Relaxed structures: NiTe2

In NiTe2, a fraction x of the Ni atoms was replaced by Co. Every composition used one cell of 12 atoms with 4 of these sites, and the atoms and the lattice relaxed.

NiTe2 (Pa-3), relaxed in r2SCAN (VASP):
{"group": "Pa-3", "cell": {"a": 6.39}, "sites": [["Ni", "4a", 0, 0, 0], ["Te", "8c", 0.134, 0.634, 0.866]]}

CoNi3Te8 (R-3), relaxed in PBEsol (VASP):
{"group": "R-3", "cell": {"a": 8.855, "c": 10.95}, "sites": [["Co", "3a", 0, 0, 0], ["Ni", "9e", 0, 0.5, 0], ["Te", "6c", 0, 0, 0.3649], ["Te", "18f", 0.0149, 0.7616, 0.1201]]}

CoNiTe4 (P21/c), relaxed in r2SCAN (VASP):
{"group": "P2_1/c", "cell": {"a": 6.357, "b": 6.336, "c": 6.333, "beta": 90.79}, "sites": [["Co", "2a", 0, 0, 0], ["Ni", "2d", 0.5, 0, 0.5], ["Te", "4e", 0.1288, 0.6367, 0.1382], ["Te", "4e", 0.362, 0.1314, 0.13]]}

CoNiTe4 (P21/c), relaxed in PBEsol (VASP):
{"group": "P2_1/c", "cell": {"a": 6.263, "b": 6.254, "c": 6.252, "beta": 90.74}, "sites": [["Co", "2a", 0, 0, 0], ["Ni", "2d", 0.5, 0, 0.5], ["Te", "4e", 0.1317, 0.6385, 0.1405], ["Te", "4e", 0.3599, 0.1342, 0.1319]]}

Co3NiTe8 (R-3), relaxed in PBEsol (VASP):
{"group": "R-3", "cell": {"a": 8.833, "c": 10.739}, "sites": [["Co", "9e", 0, 0.5, 0], ["Ni", "3a", 0, 0, 0], ["Te", "6c", 0, 0, 0.363], ["Te", "18f", 0.0149, 0.7534, 0.1225]]}

CoTe2 (Pa-3), relaxed in r2SCAN (VASP):
{"group": "Pa-3", "cell": {"a": 6.288}, "sites": [["Co", "4a", 0, 0, 0], ["Te", "8c", 0.1343, 0.6343, 0.8657]]}
